Relaxed structures: RuCoAl

Films of RuCoAl with (001) faces were cut to different thicknesses. Each has the bulk's composition, and bare surfaces. Indices refer to the conventional cell of the ordered crystal (Cmcm). On the tetragonal axes of the simpler crystal in which Al and Co aren't told apart, (001) is of the type {110}. The in-plane lattice was held at the bulk's, and all atoms relaxed.

The (001) surface of RuCoAl (Cmcm), 4.2 Å film, spin-polarized, relaxed in PBEsol (GPAW):
6
Lattice="4.7411 0.0074 0 -1.8482 3.7488 0 0 0 15.1206" pbc="T T F"
Al -0.285 2.189 6.305
Ru 2.026 0.999 6.6
Co 2.286 3.457 6.634
Co 0.607 0.299 8.486
Ru 0.867 2.757 8.52
Al 3.178 1.567 8.816

The (001) surface of RuCoAl (Cmcm), 6.4 Å film, spin-polarized, relaxed in PBEsol (GPAW):
9
Lattice="4.7411 0.0074 0 -1.8482 3.7488 0 0 0 17.2411" pbc="T T F"
Al -0.253 2.205 6.259
Ru 1.996 0.984 6.58
Co 2.331 3.479 6.648
Co 0.561 0.277 8.621
Al 3.202 1.579 8.621
Ru 0.896 2.772 8.621
Co 2.331 3.479 10.593
Ru 1.996 0.984 10.661
Al -0.253 2.205 10.982

The (001) surface of RuCoAl (Cmcm), 8.5 Å film, spin-polarized, relaxed in PBEsol (GPAW):
12
Lattice="4.7411 0.0074 0 -1.8482 3.7488 0 0 0 19.3617" pbc="T T F"
Al -0.256 2.204 6.264
Ru 1.972 0.972 6.556
Co 2.358 3.493 6.673
Al 3.151 1.554 8.589
Ru 0.884 2.766 8.608
Co 0.544 0.268 8.655
Co 2.349 3.488 10.706
Ru 2.009 0.99 10.754
Al -0.258 2.203 10.772
Co 0.535 0.264 12.689
Ru 0.921 2.784 12.806
Al 3.149 1.553 13.097

The (001) surface of RuCoAl (Cmcm), 10.6 Å film, spin-polarized, relaxed in PBEsol (GPAW):
15
Lattice="4.7411 0.0074 0 -1.8482 3.7488 0 0 0 21.4823" pbc="T T F"
Al -0.252 2.206 6.26
Ru 1.971 0.972 6.553
Co 2.367 3.497 6.667
Al 3.151 1.554 8.589
Ru 0.898 2.773 8.589
Co 0.53 0.262 8.673
Ru 2 0.986 10.741
Al -0.214 2.225 10.741
Co 2.367 3.497 10.741
Co 0.53 0.262 12.81
Al 3.151 1.554 12.893
Ru 0.898 2.773 12.893
Co 2.367 3.497 14.815
Ru 1.971 0.972 14.929
Al -0.252 2.206 15.223
